Relaxed structures: PdZn

A uniaxial stress strained PdZn along [001]. Positive strain is tensile. The atoms and the rest of the lattice relaxed, so that the only stress is the imposed one.

PdZn (P4/mmm), -1.6% uniaxial strain along [001], relaxed in PBEsol (GPAW):
{"group": "P4/mmm", "cell": {"a": 2.87, "c": 3.318}, "sites": [["Pd", "1a", 0, 0, 0], ["Zn", "1d", 0.5, 0.5, 0.5]]}

PdZn (P4/mmm), -0.8% uniaxial strain along [001], relaxed in PBEsol (GPAW):
{"group": "P4/mmm", "cell": {"a": 2.861, "c": 3.345}, "sites": [["Pd", "1a", 0, 0, 0], ["Zn", "1d", 0.5, 0.5, 0.5]]}

PdZn (P4/mmm), +0.8% uniaxial strain along [001], relaxed in PBEsol (GPAW):
{"group": "P4/mmm", "cell": {"a": 2.842, "c": 3.399}, "sites": [["Pd", "1a", 0, 0, 0], ["Zn", "1d", 0.5, 0.5, 0.5]]}

PdZn (P4/mmm), +1.6% uniaxial strain along [001], relaxed in PBEsol (GPAW):
{"group": "P4/mmm", "cell": {"a": 2.833, "c": 3.426}, "sites": [["Pd", "1a", 0, 0, 0], ["Zn", "1d", 0.5, 0.5, 0.5]]}

PdZn (P4/mmm), +1.6% uniaxial strain along [001], other dimensions held, relaxed in PBEsol (GPAW):
{"group": "P4/mmm", "cell": {"a": 2.851, "c": 3.426}, "sites": [["Pd", "1a", 0, 0, 0], ["Zn", "1d", 0.5, 0.5, 0.5]]}
